HfNbSn2S8 (Pm)

The starting structure is that of SnS2 (P-3m1), with 1/4 of the Sn replaced by Nb and 1/4 of the Sn replaced by Hf in one ordered arrangement.

Method
Our DFT code relaxed the cell in r2SCAN+D3(BJ), with our DFT code's soft PAW datasets, plane waves to 500 eV, Gaussian smearing of 0.1 eV. A copy was also relaxed with rVV10 (our DFT code).

Computing times, on virtual CPUs of a shared AMD EPYC server
Method | k-points | One run
r2SCAN+D3(BJ) (our DFT code) | 4×9×4 | 2.6 min on 1 CPU
r2SCAN+D3(BJ) (VASP) | 4×9×4 | not given
rVV10 (our DFT code) | 4×9×4 | 98 s on 1 CPU
MS-PBEl (VASP) | 4×9×4 | not given
r2SCAN+SOC (our DFT code) | 4×9×4 | 2.8 min on 2 CPUs
HSE06+D3(BJ) (our DFT code) | 4×9×4 | 2 min on 6 CPUs
One run is the wall time to compute the 12-atom cell from scratch, at fixed geometry with those k-points, plus any analysis of its bands, orbitals and charges, which differs between methods.

The formation energy's elemental references include the S8 molecule. The density of states is a broadened average over interpolated bands, and can be 20% or more from the value at the Fermi level itself.

Structure
The crystal is monoclinic (Pm). Its primitive cell in POSCAR format:
HfNbSn2S8
1.0
8.637 0 -0.2214
0 3.5716 0
-0.4074 0 8.6037
S Nb Sn Hf
8 1 2 1
Direct
0.7065 0 0.0377
0.5468 0.5 0.7065
0.4554 0.5 0.3055
0.2962 0 0.9545
0.2128 0 0.5386
0.0403 0.5 0.2072
0.9664 0.5 0.7864
0.7764 0 0.4609
0.4927 0 0.5095
0.0006 0 0.9971
0.7462 0.5 0.2479
0.2597 0.5 0.7483

Properties
Property | Method and value
Formation energy (eV/atom) | r2SCAN+D3(BJ) gives −1.033, rVV10 gives −0.915
Volume per atom (Å³) | r2SCAN+D3(BJ) gives 22.09, rVV10 gives 22.70
Bulk modulus (GPa) | rVV10 gives 36
Density of states within 0.4 eV of E_F (states/eV per atom) | r2SCAN+D3(BJ) gives 0.26, rVV10 gives 0.28
Shear modulus (GPa) | rVV10 gives 22

It has no band gap in r2SCAN+D3(BJ), and the states at the Fermi level are mainly Nb d and S p. It has none in HSE06+D3(BJ) either.